PtPd2Cu9 (P4/mmm)

The starting structure is a calculated one from the Alexandria database (agm005838265).

VASP relaxed the cell in r2SCAN, with PBE PAW potentials (Cu, Pd, Pt), a 500 eV cutoff, Gaussian smearing of 0.1 eV. A copy was also relaxed with the machine-learned potential PET-OMat-S.

Computing times, on virtual CPUs of a shared Intel Xeon server
Method | k-points | One run
r2SCAN (VASP) | 8×8×3 | not given
r2SCAN (GPAW) | 8×8×3 | 3 min on 8 CPUs
r2SCAN-L (VASP) | 8×8×3 | not given
PET-OMat-S | n/a | under 1 s on 1 CPU
One run is the wall time to compute the 12-atom cell from scratch, at fixed geometry with those k-points, plus any analysis of its bands, orbitals and charges, which differs between methods.

The density of states is a broadened average over interpolated bands, and can be 20% or more from the value at the Fermi level itself. The k-mesh alone can make changes of about 3% in the density of states, so its trend here is hardly resolved.

The crystal is tetragonal (P4/mmm). Its primitive cell in extended XYZ format, in Å:
12
Lattice="3.6801 0 0 0 0 -3.6801 0 11.0471 0" pbc="T T T"
Cu 1.84 0 -1.84
Cu 0 5.524 -1.84
Cu 1.84 5.524 0
Cu 1.84 3.687 -1.84
Cu 1.84 7.36 -1.84
Cu 0 1.845 -1.84
Cu 0 9.202 -1.84
Cu 1.84 1.845 0
Cu 1.84 9.202 0
Pd 0 3.686 0
Pd 0 7.361 0
Pt 0 0 0

Property | r2SCAN | PET-OMat-S
Formation energy (eV/atom) | −0.123 | −0.119
Volume per atom (Å³) | 12.47 | 12.79
Bulk modulus (GPa) | n/a | 160
Density of states within 0.4 eV of E_F (states/eV per atom) | 0.39 | n/a

It has no band gap in r2SCAN.

At 0 K, PET-OMat-S finds no imaginary vibration in a supercell of 48 atoms.